Relaxed structures: Ga2B2AsBi3

In Ga2B2AsBi3, every Ga atom was replaced by Al or In. Each began in the structure of Ga2B2AsBi3, and the atoms and the lattice relaxed within its symmetry.

Ga2B2AsBi3 (C2), relaxed in r2SCAN+SOC (our DFT code):
{"group": "C2", "cell": {"a": 12.512, "b": 5.822, "c": 5.778, "beta": 116.2}, "sites": [["As", "2b", 0, 0.4502, 0.5], ["B", "4c", 0.1163, 0.2698, 0.3913], ["Bi", "2a", 0, 0.0489, 0], ["Bi", "4c", 0.25, 0.5035, 0.2958], ["Ga", "4c", 0.1182, 0.7272, 0.8493]]}

Ga2B2AsBi3 (C2), relaxed in LDA (SIESTA):
{"group": "C2", "cell": {"a": 12.421, "b": 5.776, "c": 5.733, "beta": 116.33}, "sites": [["As", "2b", 0, 0.4494, 0.5], ["B", "4c", 0.1169, 0.2688, 0.3901], ["Bi", "2a", 0, 0.0493, 0], ["Bi", "4c", 0.2499, 0.5038, 0.2965], ["Ga", "4c", 0.1181, 0.728, 0.8491]]}

Al2B2AsBi3 (C2), relaxed in PBEsol (our DFT code):
{"group": "C2", "cell": {"a": 12.404, "b": 5.842, "c": 5.777, "beta": 116.56}, "sites": [["Al", "4c", 0.1164, 0.727, 0.8472], ["As", "2b", 0, 0.4455, 0.5], ["B", "4c", 0.1172, 0.2693, 0.3913], ["Bi", "2a", 0, 0.0547, 0], ["Bi", "4c", 0.2497, 0.0035, 0.7011]]}

Al2B2AsBi3 (C2), relaxed in HSE06 (our DFT code):
{"group": "C2", "cell": {"a": 12.441, "b": 5.83, "c": 5.778, "beta": 116.49}, "sites": [["Al", "4c", 0.1171, 0.7276, 0.8486], ["As", "2b", 0, 0.4475, 0.5], ["B", "4c", 0.1174, 0.2687, 0.3905], ["Bi", "2a", 0, 0.0532, 0], ["Bi", "4c", 0.2497, 0.0033, 0.7021]]}

In2B2AsBi3 (C2), relaxed in PBEsol (our DFT code):
{"group": "C2", "cell": {"a": 12.524, "b": 6.085, "c": 5.999, "beta": 116.89}, "sites": [["As", "2b", 0, 0.4291, 0.5], ["B", "4c", 0.1155, 0.2681, 0.3916], ["Bi", "2a", 0, 0.0752, 0], ["Bi", "4c", 0.2489, 0.0024, 0.6776], ["In", "4c", 0.1184, 0.7273, 0.8554]]}

In2B2AsBi3 (C2), relaxed in r2SCAN+SOC (our DFT code):
{"group": "C2", "cell": {"a": 12.639, "b": 6.12, "c": 6.039, "beta": 116.66}, "sites": [["As", "2b", 0, 0.4307, 0.5], ["B", "4c", 0.1153, 0.2682, 0.3919], ["Bi", "2a", 0, 0.0731, 0], ["Bi", "4c", 0.249, 0.0027, 0.6799], ["In", "4c", 0.1188, 0.7272, 0.8558]]}

In2B2AsBi3 (C2), relaxed in HSE06 (our DFT code):
{"group": "C2", "cell": {"a": 12.59, "b": 6.078, "c": 6.005, "beta": 116.78}, "sites": [["As", "2b", 0, 0.4302, 0.5], ["B", "4c", 0.1158, 0.2672, 0.3904], ["Bi", "2a", 0, 0.0736, 0], ["Bi", "4c", 0.2491, 0.0029, 0.679], ["In", "4c", 0.1191, 0.7279, 0.8557]]}

In2B2AsBi3 (C2), relaxed in LDA (SIESTA):
{"group": "C2", "cell": {"a": 12.533, "b": 6.049, "c": 5.976, "beta": 116.88}, "sites": [["As", "2b", 0, 0.4306, 0.5], ["B", "4c", 0.116, 0.2671, 0.3906], ["Bi", "2a", 0, 0.0726, 0], ["Bi", "4c", 0.2493, 0.0029, 0.6802], ["In", "4c", 0.1186, 0.7284, 0.855]]}

Al2B2AsBi3 (C2), held on the lattice of Ga2B2AsBi3, relaxed in r2SCAN (our DFT code):
{"group": "C2", "cell": {"a": 12.514, "b": 5.817, "c": 5.774, "beta": 116.24}, "sites": [["Al", "4c", 0.117, 0.727, 0.8479], ["As", "2b", 0, 0.4487, 0.5], ["B", "4c", 0.1171, 0.2695, 0.3912], ["Bi", "2a", 0, 0.0517, 0], ["Bi", "4c", 0.2498, 0.0033, 0.7038]]}

Al2B2AsBi3 (C2), held on the lattice of Ga2B2AsBi3, relaxed in PBEsol (our DFT code):
{"group": "C2", "cell": {"a": 12.428, "b": 5.798, "c": 5.748, "beta": 116.3}, "sites": [["Al", "4c", 0.1164, 0.7269, 0.8471], ["As", "2b", 0, 0.4456, 0.5], ["B", "4c", 0.1172, 0.2692, 0.3911], ["Bi", "2a", 0, 0.0547, 0], ["Bi", "4c", 0.2498, 0.0037, 0.7014]]}

Al2B2AsBi3 (C2), held on the lattice of Ga2B2AsBi3, relaxed in HSE06 (our DFT code):
{"group": "C2", "cell": {"a": 12.461, "b": 5.801, "c": 5.758, "beta": 116.29}, "sites": [["Al", "4c", 0.1171, 0.7276, 0.8485], ["As", "2b", 0, 0.4475, 0.5], ["B", "4c", 0.1174, 0.2686, 0.3904], ["Bi", "2a", 0, 0.0531, 0], ["Bi", "4c", 0.2498, 0.0035, 0.7023]]}
